Relaxed structures: Cu2ZnSnS4

One point defect at a time was put into Cu2ZnSnS4: Zn vacancy; S-on-Sn antisite. The perfect cell has 32 atoms. Its lattice was held, and the atoms relaxed.

A neutral Zn vacancy in Cu2ZnSnS4 (I-42m), 32-atom cell, relaxed in PBEsol (Quantum ESPRESSO):
{"group": "I-4m2", "cell": {"a": 7.6, "c": 21.52}, "sites": [["Cu", "16j", 0.2427, 0.2505, 0.8776], ["S", "8i", 0, 0.2299, 0.9362], ["S", "8i", 0, 0.2442, 0.4337], ["S", "8i", 0, 0.259, 0.6816], ["S", "8i", 0, 0.2596, 0.1818], ["Sn", "4e", 0, 0, 0.2497], ["Sn", "4f", 0, 0.5, 0.5054], ["Zn", "2b", 0, 0, 0.5], ["Zn", "2c", 0, 0.5, 0.25], ["Zn", "2d", 0, 0.5, 0.75]]}
